Relaxed structures: ZrHfO4

In ZrHfO4, every Hf atom was replaced by Si, Ge or Nb. Each began in the structure of ZrHfO4, and the atoms and the lattice relaxed within its symmetry.

ZrGeO4 (R-3m), unstable to distortion according to a learned potential, relaxed in PBEsol (GPAW):
{"group": "R-3m", "cell": {"a": 3.417, "c": 17.743}, "sites": [["Ge", "3b", 0, 0, 0.5], ["O", "6c", 0, 0, 0.1284], ["O", "6c", 0, 0, 0.3797], ["Zr", "3a", 0, 0, 0]]}

ZrNbO4 (R-3m), unstable to distortion according to a learned potential, relaxed in PBE (CP2K):
{"group": "R-3m", "cell": {"a": 3.596, "c": 17.524}, "sites": [["Nb", "3b", 0, 0, 0.5], ["O", "6c", 0, 0, 0.1279], ["O", "6c", 0, 0, 0.3765], ["Zr", "3a", 0, 0, 0]]}

ZrGeO4 (R-3m), held on the lattice of ZrHfO4, relaxed in PBEsol (GPAW):
{"group": "R-3m", "cell": {"a": 3.571, "c": 17.496}, "sites": [["Ge", "3b", 0, 0, 0.5], ["O", "6c", 0, 0, 0.1291], ["O", "6c", 0, 0, 0.379], ["Zr", "3a", 0, 0, 0]]}
